Relaxed structures: Cs2Tl2Te2S

In Cs2Tl2Te2S, a fraction x of the S atoms was replaced by Se. Every composition used one cell of 14 atoms with 2 of these sites, and the atoms and the lattice relaxed.

Cs2Tl2Te2S (P-1), relaxed in r2SCAN (VASP):
{"group": "P-1", "cell": {"a": 4.896, "b": 8.217, "c": 8.627, "alpha": 65.99, "beta": 73.53, "gamma": 72.68}, "sites": [["Cs", "2i", 0.4462, 0.7953, 0.3124], ["S", "1a", 0, 0, 0], ["Te", "2i", 0.1769, 0.3706, 0.2754], ["Tl", "2i", 0.1885, 0.7033, 0.9199]]}

Cs2Tl2Te2S (P-1), relaxed in PBEsol (VASP):
{"group": "P-1", "cell": {"a": 4.834, "b": 8.106, "c": 8.342, "alpha": 67.48, "beta": 73.16, "gamma": 72.66}, "sites": [["Cs", "2i", 0.4448, 0.8001, 0.3105], ["S", "1a", 0, 0, 0], ["Te", "2i", 0.1673, 0.3846, 0.2806], ["Tl", "2i", 0.1925, 0.6999, 0.9152]]}

Cs4Tl4Te4SeS (P-1), unstable to distortion according to a learned potential, relaxed in PBEsol (VASP):
{"group": "P-1", "cell": {"a": 8.251, "b": 8.385, "c": 9.639, "alpha": 106.7, "beta": 106.97, "gamma": 102.46}, "sites": [["Cs", "2i", 0.2074, 0.3152, 0.3855], ["Cs", "2i", 0.2097, 0.3154, 0.8764], ["S", "1b", 0, 0, 0.5], ["Se", "1a", 0, 0, 0], ["Te", "2i", 0.3858, 0.7244, 0.7753], ["Te", "2i", 0.3902, 0.7204, 0.2799], ["Tl", "2i", 0.2962, 0.9171, 0.5514], ["Tl", "2i", 0.3055, 0.9125, 0.0565]]}

Cs2Tl2Te2Se (P-1), relaxed in r2SCAN (VASP):
{"group": "P-1", "cell": {"a": 4.858, "b": 8.501, "c": 8.679, "alpha": 66.69, "beta": 73.76, "gamma": 73.41}, "sites": [["Cs", "2i", 0.4482, 0.7813, 0.3222], ["Se", "1a", 0, 0, 0], ["Te", "2i", 0.1729, 0.3837, 0.2704], ["Tl", "2i", 0.1906, 0.701, 0.9179]]}

Cs2Tl2Te2Se (P-1), relaxed in PBEsol (VASP):
{"group": "P-1", "cell": {"a": 4.781, "b": 8.395, "c": 8.445, "alpha": 67.96, "beta": 73.56, "gamma": 73.46}, "sites": [["Cs", "2i", 0.4503, 0.3196, 0.7798], ["Se", "1a", 0, 0, 0], ["Te", "2i", 0.1654, 0.2743, 0.3948], ["Tl", "2i", 0.1932, 0.9148, 0.6989]]}
